TaMo3C4 (P2/m)

TaMo3C4 was modelled from TaMo3N4 (P2/m; itself made from MoN by substitution) by replacing N by C.

We optimised the atoms and lattice with plane-wave r2SCAN in VASP, keeping the symmetry. For comparison we relaxed it with the machine-learned potential SevenNet-0 and PBEsol (VASP).

Computing times, on virtual CPUs of a shared server
Method | k-points | One run
r2SCAN (VASP) | 8×13×7 | 2.5 min on 4 CPUs
PBEsol (VASP) | 8×13×7 | 2.5 min on 2 CPUs
r2SCAN+rVV10 (VASP) | 8×13×7 | 6.6 min on 4 CPUs
SevenNet-0 | n/a | under 1 s on 1 CPU
One run is the wall time to compute the 8-atom cell from scratch, at fixed geometry with those k-points, plus any analysis of its bands, orbitals and charges, which differs between methods.

The density of states is a broadened average over interpolated bands, and can be 20% or more from the value at the Fermi level itself. The formation energy's elemental references include diamond-cubic C.

Property | Method and value
Formation energy (eV/atom) | r2SCAN gives −0.084, SevenNet-0 gives −0.146, PBEsol gives −0.096
Volume per atom (Å³) | r2SCAN gives 10.79, SevenNet-0 gives 10.86, PBEsol gives 10.57
Bulk modulus (GPa) | SevenNet-0 gives 307
Density of states at E_F (states/eV per atom) | r2SCAN gives 0.42, PBEsol gives 0.44

It has no band gap in r2SCAN, and the states at the Fermi level are mainly Mo d.

At 0 K, SevenNet-0 finds no imaginary vibration in a supercell of 32 atoms.

The crystal is monoclinic (P2/m). Its primitive cell in extended XYZ format, in Å:
8
Lattice="-0.0085 0 -5.1174 0 -2.9634 0 -5.6928 0 0.0049" pbc="T T T"
C -1.446 -1.482 -4.282
C -4.255 -1.482 -0.831
C -1.445 0 -1.695
C -4.256 0 -3.418
Mo 0 0 0
Mo -2.846 0 0.002
Mo -2.851 -1.482 -2.556
Ta -0.004 -1.482 -2.559